K2NiGeO4 (Pc)

The starting structure is that of Na2MgGeO4 (Pc), with Mg replaced by Ni, and Na replaced by K.

VASP relaxed the atoms and the lattice in PBE+U, with PBE PAW potentials (O, K_sv, Ni_pv, Ge_d), a 520 eV cutoff, Gaussian smearing of 0.05 eV, U = 6.2 eV on Ni d and 5×4×3 k-points along the computed cell's own vectors. r2SCAN was run once at that geometry, with no U, from the same starting spins. The spins are collinear and spin–orbit coupling is left out, so no moment has an orbital part. An atom's moment is the part within a sphere round it, so the atoms' moments needn't add up to the cell's. In a test, such moments on V to Ni lay typically 0.2 to 0.4 μB from measured ordered moments. In a test, a search of spin orders like the one below ended with antiparallel spins for three in four known antiferromagnets, and with parallel ones for seven in eight ferromagnets.

Computing times, on virtual CPUs of a shared server
Method | k-points | Work | Runs | Total CPU time
PBE+U (VASP) | 5×4×3 | 1 cell of 16 atoms, relaxed | 4 | 1.8 h
r2SCAN (VASP) | 5×4×3 | 1 cell of 16 atoms, fixed geometry | 1 | 56 min
A total includes any relaxation, mostly from another method's geometry, and further runs for band edges, spin states, other properties or references, whose cells and meshes can differ.

The PBE+U formation energy is against the pure elements, each relaxed by the same method but with no U on Ni. It includes the fitted corrections of Wang et al. (2021) that the Materials Project uses: −0.687 eV for each O and −2.541 eV for each Ni. In a test on known compounds, such values lay typically 0.05 eV per atom from measured enthalpies, and over 0.18 in one case of ten. It doesn't show whether the crystal is stable against other compounds.

The crystal is monoclinic (Pc). Its 16-atom cell in extended XYZ format, in Å:
16
Lattice="5.4785 0 -0.0043 0 5.4968 0 -5.473 0 8.4296" pbc="T T T"
O 0.461 4.252 5.301
O 3.198 1.245 1.086
O -0.165 2.183 7.213
O 2.572 3.313 2.998
O -2.178 4.118 6.433
O 0.558 1.379 2.218
O -0.044 4.846 8.273
O 2.692 0.65 4.058
K -3.015 1.354 6.818
K -0.278 4.143 2.603
K -0.276 1.3 4.716
K 2.461 4.196 0.501
Ni 2.366 4.286 4.698
Ni 5.102 1.211 0.484
Ge -0.435 3.91 6.806
Ge 2.302 1.587 2.591

Spin moments in μB, in the same order of atoms:
PBE+U: 0.03 0.03 0.03 0.03 0.02 0.02 0.04 0.04 0.00 0.00 0.00 0.00 1.80 1.80 0.02 0.02
r2SCAN: 0.06 0.06 0.05 0.05 0.05 0.05 0.06 0.06 0.00 0.00 0.00 0.00 1.67 1.67 0.02 0.02

Net spin moment of the 16-atom cell: PBE+U gives 4.00 μB, r2SCAN gives 4.00 μB
Formation energy: PBE+U gives −1.858 eV/atom
Volume: PBE+U gives 15.86 Å³ per atom

In PBE+U the state given has parallel spins, and a gap at the computed k-points. Its spins started with sizes of 3 μB on Ni. The crystal was first relaxed from a start with parallel spins, and one other pattern of signs was then tried at that geometry. The first state is the one given. The other had antiparallel spins that cancel, and lay within 1 meV per atom of Ni of it, above or below. So small a difference leaves the true order open. The relaxation kept the symmetry of the atoms and their starting spins. Any distortions of under 0.02 Å were then averaged out.